Computed properties of Ni6Ga2In (C2/m)

This crystal was derived from Fe6Ga2Al (C2/m) by replacing Fe by Ni, then replacing Al by In.

r2SCAN: meta-GGA DFT (our DFT code), gave the structure
HSE06: hybrid DFT (our DFT code), at the r2SCAN geometry
PBEsol: plane-wave DFT (our DFT code), relaxed for itself
PET-OMat-S: machine-learned potential, relaxed for itself

Computing times, on virtual CPUs of a shared Intel Xeon server
Method | k-points | One run
r2SCAN (our DFT code) | 8×8×8 | 3.7 min on 1 CPU
r2SCAN (VASP) | 8×8×8 | not given
PBEsol (our DFT code) | 8×8×8 | 3 min on 1 CPU
r2SCAN+rVV10 (our DFT code) | 8×8×8 | 94 s on 2 CPUs
HSE06 (our DFT code) | 8×8×8 | 1.8 min on 12 CPUs
HSEsol (our DFT code) | 8×8×8 | 96 s on 12 CPUs
PET-OMat-S | n/a | under 1 s on 1 CPU
One run is the wall time to compute the 9-atom cell from scratch, at fixed geometry with those k-points, plus any analysis of its bands, orbitals and charges, which differs between methods.

A machine-learned potential finds that this structure, once disturbed, distorts and gains at least 24 meV per atom. The properties listed below are for a state with no moment on Ni. HSE06 tends to make a metal's bands too wide and its moments too large, so a GGA is often nearer to measurement. The density of states is a broadened average over interpolated bands, and can be 20% or more from the value at the Fermi level itself.

{"space_group": "C2/m (No. 12)", "abc_angstrom": [4.373, 12.962, 4.398], "angles": [90, 118.18, 90], "sites": [["In", "2c", 0, 0, 0.5], ["Ni", "4i", 0.3344, 0, 0.1603], ["Ni", "8j", 0.1557, 0.3269, 0.3246], ["Ga", "4g", 0, 0.1647, 0]]}

At 0 K, PBEsol finds it unstable, with imaginary vibration at the zone centre (down to 64i cm⁻¹).

Property | Method and value
Formation energy (eV/atom) | r2SCAN gives −0.125, PBEsol gives −0.178, PET-OMat-S gives −0.150
Volume per atom (Å³) | r2SCAN gives 12.21, PBEsol gives 12.11, PET-OMat-S gives 12.62
Density of states at E_F (states/eV per atom) | r2SCAN gives 0.79, HSE06 gives 0.41, PBEsol gives 0.81
Highest phonon at Γ (cm⁻¹) | PBEsol gives 261, PET-OMat-S gives 251

It has no band gap in r2SCAN, and the states at the Fermi level are mainly Ni d. It has none in HSE06 or HSEsol either.